Relaxed structures: CrFeO3

In CrFeO3, one Fe atom in 8 was replaced by Co, Ni or Cd. All runs used one cell of 40 atoms, in which the atoms and the lattice relaxed.

CrFeO3 (R-3), spin-polarized, relaxed in r2SCAN:
{"group": "R-3", "cell": {"a": 5.008, "c": 13.593}, "sites": [["Cr", "6c", 0, 0, 0.3451], ["Fe", "6c", 0, 0, 0.1393], ["O", "18f", 0.0077, 0.6973, 0.2525]]}

Co substituting for Fe in CrFeO3 (R-3), 1 in 8, spin-polarized, relaxed in r2SCAN:
{"group": "R3", "cell": {"a": 9.994, "c": 13.6}, "sites": [["Co", "3a", 0, 0, 0.8589], ["Cr", "3a", 0, 0, 0.346], ["Cr", "3a", 0, 0, 0.6558], ["Cr", "9b", 0.0001, 0.5004, 0.6546], ["Cr", "9b", 0.1663, 0.8323, 0.6776], ["Fe", "3a", 0, 0, 0.1394], ["Fe", "9b", 0.167, 0.3343, 0.1936], ["Fe", "9b", 0.1685, 0.3375, 0.4732], ["O", "9b", 0.0039, 0.6553, 0.7477], ["O", "9b", 0.0056, 0.1572, 0.7466], ["O", "9b", 0.0111, 0.1819, 0.0806], ["O", "9b", 0.0146, 0.8371, 0.5864], ["O", "9b", 0.0159, 0.3381, 0.5855], ["O", "9b", 0.1553, 0.1514, 0.2527], ["O", "9b", 0.1614, 0.6766, 0.5869], ["O", "9b", 0.1697, 0.4886, 0.0811]]}

Co substituting for Fe in CrFeO3 (R-3), 1 in 8, spin-polarized, relaxed in PBE:
{"group": "R3", "cell": {"a": 10.017, "c": 13.748}, "sites": [["Co", "3a", 0, 0, 0.857], ["Cr", "3a", 0, 0, 0.3459], ["Cr", "3a", 0, 0, 0.6571], ["Cr", "9b", 0.1661, 0.8316, 0.676], ["Cr", "9b", 0.1666, 0.3334, 0.9892], ["Fe", "3a", 0, 0, 0.1381], ["Fe", "9b", 0.1671, 0.3345, 0.195], ["Fe", "9b", 0.1694, 0.8293, 0.4725], ["O", "9b", 0.0061, 0.6576, 0.7461], ["O", "9b", 0.0081, 0.1805, 0.0786], ["O", "9b", 0.0085, 0.1603, 0.7446], ["O", "9b", 0.0132, 0.8386, 0.5885], ["O", "9b", 0.015, 0.34, 0.5874], ["O", "9b", 0.1577, 0.1521, 0.2548], ["O", "9b", 0.1587, 0.6732, 0.588], ["O", "9b", 0.1711, 0.4915, 0.0799]]}

Ni substituting for Fe in CrFeO3 (R-3), 1 in 8, spin-polarized, relaxed in r2SCAN:
{"group": "R3", "cell": {"a": 9.979, "c": 13.61}, "sites": [["Cr", "3a", 0, 0, 0.3467], ["Cr", "3a", 0, 0, 0.6557], ["Cr", "9b", 0.0003, 0.5005, 0.6546], ["Cr", "9b", 0.1663, 0.8321, 0.6774], ["Fe", "3a", 0, 0, 0.1393], ["Fe", "9b", 0.1673, 0.3348, 0.1933], ["Fe", "9b", 0.1696, 0.8295, 0.4742], ["Ni", "3a", 0, 0, 0.8564], ["O", "9b", 0.0043, 0.6554, 0.7476], ["O", "9b", 0.0058, 0.1574, 0.7464], ["O", "9b", 0.0108, 0.1817, 0.0803], ["O", "9b", 0.0144, 0.837, 0.5865], ["O", "9b", 0.0156, 0.3385, 0.5858], ["O", "9b", 0.1553, 0.1514, 0.2528], ["O", "9b", 0.1596, 0.677, 0.587], ["O", "9b", 0.1694, 0.4888, 0.0814]]}

Ni substituting for Fe in CrFeO3 (R-3), 1 in 8, spin-polarized, relaxed in PBE:
{"group": "R3", "cell": {"a": 10.009, "c": 13.755}, "sites": [["Cr", "3a", 0, 0, 0.3461], ["Cr", "3a", 0, 0, 0.656], ["Cr", "9b", 0.0003, 0.5001, 0.6558], ["Cr", "9b", 0.1661, 0.8315, 0.6763], ["Fe", "3a", 0, 0, 0.1384], ["Fe", "9b", 0.1672, 0.3347, 0.1948], ["Fe", "9b", 0.1698, 0.8286, 0.4727], ["Ni", "3a", 0, 0, 0.8574], ["O", "9b", 0.0063, 0.6574, 0.7462], ["O", "9b", 0.0079, 0.1594, 0.7445], ["O", "9b", 0.008, 0.1804, 0.0786], ["O", "9b", 0.0132, 0.8384, 0.5885], ["O", "9b", 0.0148, 0.34, 0.5875], ["O", "9b", 0.1573, 0.6746, 0.5875], ["O", "9b", 0.1577, 0.152, 0.2548], ["O", "9b", 0.1709, 0.4918, 0.0801]]}

Cd substituting for Fe in CrFeO3 (R-3), 1 in 8, spin-polarized, relaxed in r2SCAN:
{"group": "R3", "cell": {"a": 10.067, "c": 13.669}, "sites": [["Cd", "3a", 0, 0, 0.8715], ["Cr", "3a", 0, 0, 0.3463], ["Cr", "3a", 0, 0, 0.6568], ["Cr", "9b", 0.0019, 0.5015, 0.3444], ["Cr", "9b", 0.167, 0.8302, 0.9889], ["Fe", "3a", 0, 0, 0.1394], ["Fe", "9b", 0.1669, 0.3341, 0.4719], ["Fe", "9b", 0.1673, 0.8313, 0.1953], ["O", "9b", 0, 0.1591, 0.7426], ["O", "9b", 0.0036, 0.6537, 0.7486], ["O", "9b", 0.0099, 0.1788, 0.0767], ["O", "9b", 0.0131, 0.8401, 0.5873], ["O", "9b", 0.0165, 0.3397, 0.5847], ["O", "9b", 0.1399, 0.6787, 0.5864], ["O", "9b", 0.1524, 0.1512, 0.2534], ["O", "9b", 0.1712, 0.4887, 0.0818]]}

Cd substituting for Fe in CrFeO3 (R-3), 1 in 8, spin-polarized, relaxed in PBE:
{"group": "R3", "cell": {"a": 10.107, "c": 13.819}, "sites": [["Cd", "3a", 0, 0, 0.8739], ["Cr", "3a", 0, 0, 0.3451], ["Cr", "3a", 0, 0, 0.6578], ["Cr", "9b", 0.0026, 0.5018, 0.3432], ["Cr", "9b", 0.1679, 0.8302, 0.9904], ["Fe", "3a", 0, 0, 0.1365], ["Fe", "9b", 0.1663, 0.8308, 0.1974], ["Fe", "9b", 0.1671, 0.8326, 0.4701], ["O", "9b", 0.0023, 0.1609, 0.7419], ["O", "9b", 0.0059, 0.6559, 0.747], ["O", "9b", 0.0069, 0.1772, 0.0736], ["O", "9b", 0.0115, 0.8415, 0.5898], ["O", "9b", 0.0148, 0.3406, 0.5867], ["O", "9b", 0.137, 0.6768, 0.5866], ["O", "9b", 0.1547, 0.1512, 0.2553], ["O", "9b", 0.1725, 0.4917, 0.0802]]}
